Relaxed structures: Sb2STe2

Sheets with different numbers of (001) layers were taken from layered Sb2STe2, stacked as in the bulk. Indices refer to the conventional cell of the ordered crystal (Pm). Each sheet stands free in vacuum, and its atoms and in-plane lattice relaxed.

Sb2STe2 (Pm), relaxed in rVV10 (our DFT code):
{"group": "Pm", "cell": {"a": 7.427, "b": 4.26, "c": 10.237, "beta": 103.79}, "sites": [["S", "1a", 0.2346, 0, 0.6628], ["S", "1b", 0.4796, 0.5, 0.9914], ["Sb", "1a", 0.3967, 0, 0.1738], ["Sb", "1a", 0.5759, 0, 0.8027], ["Sb", "1b", 0.1304, 0.5, 0.8083], ["Sb", "1b", 0.8957, 0.5, 0.2008], ["Te", "1a", 0.0021, 0, 0.9905], ["Te", "1a", 0.7941, 0, 0.3752], ["Te", "1b", 0.2849, 0.5, 0.3551], ["Te", "1b", 0.7059, 0.5, 0.6394]]}

Sb2STe2 (Pm), relaxed in r2SCAN+D3(BJ) (our DFT code):
{"group": "Pm", "cell": {"a": 7.283, "b": 4.161, "c": 10.332, "beta": 103.03}, "sites": [["S", "1a", 0.2417, 0, 0.6743], ["S", "1b", 0.4723, 0.5, 0.987], ["Sb", "1a", 0.3915, 0, 0.1642], ["Sb", "1a", 0.5808, 0, 0.8038], ["Sb", "1b", 0.1371, 0.5, 0.8169], ["Sb", "1b", 0.8953, 0.5, 0.2014], ["Te", "1a", 0.0028, 0, 0.9938], ["Te", "1a", 0.7895, 0, 0.3697], ["Te", "1b", 0.2816, 0.5, 0.3432], ["Te", "1b", 0.7073, 0.5, 0.6457]]}

A sheet of Sb2STe2 (Pm), 1 layer, relaxed in HSE06+D3 (VASP):
10
Lattice="4.1136 0 0 0 7.2811 0 0 0 20.3172" pbc="T T F"
Te 0 4.88 6.39
Te 2.057 1.295 6.798
Sb 2.057 6.032 8.044
Sb 0 2.438 8.657
Te 0 0.028 10.243
S 2.057 3.419 10.398
Sb 2.057 1.458 12.044
Sb 0 4.742 12.336
S 0 2.527 13.478
Te 2.057 5.946 13.925

A sheet of Sb2STe2 (Pm), 1 layer, relaxed in rVV10 (our DFT code):
10
Lattice="4.2183 0 0 0 7.3095 0 0 0 20.3172" pbc="T T F"
Te 0 4.868 6.404
Te 2.109 1.31 6.7
Sb 2.109 6.063 8.137
Sb 0 2.528 8.553
S 2.109 3.557 10.33
Te 0 7.307 10.269
Sb 2.109 1.36 12.154
Sb 0 4.705 12.262
S 0 2.476 13.589
Te 2.109 6.03 13.911

A sheet of Sb2STe2 (Pm), 1 layer, relaxed in r2SCAN+D3(BJ) (our DFT code):
10
Lattice="4.1391 0 0 0 7.212 0 0 0 20.3172" pbc="T T F"
Te 0 4.828 6.406
Te 2.07 1.304 6.779
Sb 2.07 5.985 8.095
Sb 0 2.474 8.628
Te 0 0.005 10.246
S 2.07 3.441 10.388
Sb 2.07 1.38 12.076
Sb 0 4.662 12.286
S 0 2.458 13.516
Te 2.07 5.917 13.891

A sheet of Sb2STe2 (Pm), 2 layers, relaxed in HSE06+D3 (VASP):
20
Lattice="4.1231 0 0 0 7.3159 0 0 0 30.2612" pbc="T T F"
Te 0 4.969 6.3
Te 2.062 1.351 6.671
Sb 2.062 6.134 7.947
Sb 0 2.516 8.515
Te 0 0.111 10.126
S 2.062 3.508 10.238
Sb 2.062 1.55 11.904
Sb 0 4.826 12.153
S 0 2.63 13.332
Te 2.062 6.067 13.73
Te 0 7.232 16.532
Te 2.062 3.595 16.873
Sb 2.062 1.089 18.19
Sb 0 4.764 18.714
Te 0 2.368 20.336
S 2.062 5.762 20.456
Sb 2.062 3.817 22.116
Sb 0 7.102 22.4
S 0 4.885 23.54
Te 2.062 0.983 23.988

A sheet of Sb2STe2 (Pm), 2 layers, relaxed in rVV10 (our DFT code):
20
Lattice="4.2355 0 0 0 7.3537 0 0 0 30.2612" pbc="T T F"
Te 0 4.895 6.387
Te 2.118 1.288 6.655
Sb 2.118 6.087 8.12
Sb 0 2.527 8.481
Te 0 0.006 10.238
S 2.118 3.582 10.24
Sb 2.118 1.37 12.106
Sb 0 4.703 12.148
S 0 2.501 13.549
Te 2.118 6.064 13.795
Te 0 7.352 16.457
Te 2.118 3.682 16.691
Sb 2.118 1.171 18.215
Sb 0 4.945 18.521
Te 0 2.439 20.289
S 2.118 5.986 20.312
Sb 2.118 3.819 22.157
Sb 0 7.167 22.242
S 0 4.933 23.57
Te 2.118 1.131 23.887

A sheet of Sb2STe2 (Pm), 2 layers, relaxed in r2SCAN+D3(BJ) (our DFT code):
20
Lattice="4.1478 0 0 0 7.2434 0 0 0 30.2612" pbc="T T F"
Te 0 4.861 6.342
Te 2.074 1.305 6.68
Sb 2.074 6.026 8.029
Sb 0 2.495 8.51
Te 0 0.033 10.16
S 2.074 3.479 10.252
Sb 2.074 1.408 11.976
Sb 0 4.68 12.12
S 0 2.503 13.414
Te 2.074 5.971 13.716
Te 0 7.22 16.522
Te 2.074 3.625 16.821
Sb 2.074 1.14 18.225
Sb 0 4.832 18.648
Te 0 2.38 20.314
S 2.074 5.816 20.415
Sb 2.074 3.775 22.126
Sb 0 7.059 22.319
S 0 4.848 23.55
Te 2.074 1.06 23.924
